Orthorhombic PbGa2Te4 from first principles

PbGa2Te4 was built from SrGa2Te4 (Cccm) by replacing Sr by Pb.

We optimised the atoms and lattice with plane-wave r2SCAN in VASP, keeping the symmetry. We then ran the hybrid HSE06@PBE (GPAW) on the result. For comparison we relaxed it with PBEsol (VASP) and the machine-learned potential PET-OMat-S.

Computing times, on virtual CPUs of a shared Intel Xeon server
Method | k-points | One run
r2SCAN (VASP) | 4×4×2 | not given
r2SCAN (GPAW) | 4×4×2 | 6.5 min on 8 CPUs
PBEsol (VASP) | 4×4×2 | not given
GLLB-SC (GPAW) | 4×4×2 | 95 s on 4 CPUs
HSE06@PBE (GPAW) | 2×2×1 | 32 s on 4 CPUs
PET-OMat-S | n/a | under 1 s on 1 CPU
One run is the wall time to compute the 14-atom cell from scratch, at fixed geometry with those k-points, plus any analysis of its bands, orbitals and charges, which differs between methods.

Spin-orbit coupling is left out of the properties listed below, though the crystal holds Pb and Te.

The crystal is orthorhombic, Cccm (No. 66), with a = 6.772 Å, b = 11.618 Å, c = 11.662 Å. Its sites are Ga 8l (0.001, 0.2403, 0); Pb 4b (0, 1/2, 1/4); Te 8l (0.234, 0.5759, 0), 8k (1/4, 1/4, 0.1745). Ga has 4 Te at 2.63 to 2.67 Å.

Band gap (eV): r2SCAN gives 0.99, HSE06@PBE gives 1.24, PBEsol gives 0.54
Formation energy (eV/atom): r2SCAN gives −0.417, PBEsol gives −0.299, PET-OMat-S gives −0.340
Volume per atom (Å³): r2SCAN gives 32.77, PBEsol gives 30.92, PET-OMat-S gives 33.26
Harmonic-mean electron mass (m_e): r2SCAN gives 0.279, PBEsol gives 0.141
Harmonic-mean hole mass (m_e): PBEsol gives 0.40

In r2SCAN the gap is indirect; the valence edge is mainly Te p; the conduction edge is mainly Ga s and Te p.

At 0 K, PET-OMat-S finds it unstable, with imaginary vibration at the zone centre (down to 25i cm⁻¹).